Relaxed structures: Ga5AlN6

In Ga5AlN6, one N atom in 24 (site 1 of 6) was replaced by P or Ge. All runs used one cell of 48 atoms, in which the atoms and the lattice relaxed.

P substituting for N (site 1 of 6) in Ga5AlN6 (P3m1), 1 in 24, relaxed in PBEsol (VASP):
{"group": "P3m1", "cell": {"a": 6.393, "c": 15.619}, "sites": [["Al", "1a", 0, 0, 0.4998], ["Al", "3d", 0.0015, 0.5007, 0.5038], ["Ga", "1a", 0, 0, 0.147], ["Ga", "1a", 0, 0, 0.8317], ["Ga", "1b", "1/3", "2/3", 0.3365], ["Ga", "1b", "1/3", "2/3", 0.6659], ["Ga", "1b", "1/3", "2/3", 0.9991], ["Ga", "3d", 0.001, 0.5005, 0.8304], ["Ga", "3d", 0.3322, 0.1661, 0.665], ["Ga", "3d", 0.3384, 0.1692, 0.9954], ["Ga", "3d", 0.3604, 0.1802, 0.3426], ["Ga", "3d", 0.5009, 0.0018, 0.1671], ["N", "1a", 0, 0, 0.6223], ["N", "1a", 0, 0, 0.9576], ["N", "1b", "1/3", "2/3", 0.1263], ["N", "1b", "1/3", "2/3", 0.4642], ["N", "1b", "1/3", "2/3", 0.7902], ["N", "3d", 0.001, 0.5005, 0.6248], ["N", "3d", 0.0025, 0.5013, 0.9554], ["N", "3d", 0.3328, 0.1664, 0.7904], ["N", "3d", 0.3389, 0.1695, 0.4677], ["N", "3d", 0.3416, 0.1708, 0.12], ["N", "3d", 0.5002, 0.0003, 0.2944], ["P", "1a", 0, 0, 0.2888]]}

Ge substituting for N (site 1 of 6) in Ga5AlN6 (P3m1), 1 in 24, relaxed in PBEsol (VASP):
{"group": "P3m1", "cell": {"a": 6.388, "c": 15.735}, "sites": [["Al", "1a", 0, 0, 0.5005], ["Al", "3d", 0.0022, 0.5011, 0.5061], ["Ga", "1a", 0, 0, 0.1413], ["Ga", "1a", 0, 0, 0.8317], ["Ga", "1b", "1/3", "2/3", 0.3372], ["Ga", "1b", "1/3", "2/3", 0.6671], ["Ga", "1b", "1/3", "2/3", 0.9986], ["Ga", "3d", 0.0013, 0.5006, 0.8301], ["Ga", "3d", 0.3318, 0.1659, 0.6658], ["Ga", "3d", 0.3402, 0.1701, 0.9938], ["Ga", "3d", 0.3629, 0.1815, 0.3466], ["Ga", "3d", 0.5015, 0.003, 0.166], ["Ge", "1a", 0, 0, 0.2834], ["N", "1a", 0, 0, 0.6225], ["N", "1a", 0, 0, 0.9568], ["N", "1b", "1/3", "2/3", 0.1258], ["N", "1b", "1/3", "2/3", 0.465], ["N", "1b", "1/3", "2/3", 0.7901], ["N", "3d", 0.0015, 0.5007, 0.626], ["N", "3d", 0.0035, 0.5018, 0.9538], ["N", "3d", 0.3326, 0.1663, 0.7902], ["N", "3d", 0.341, 0.1705, 0.4703], ["N", "3d", 0.3449, 0.1725, 0.117], ["N", "3d", 0.5002, 0.0004, 0.2944]]}
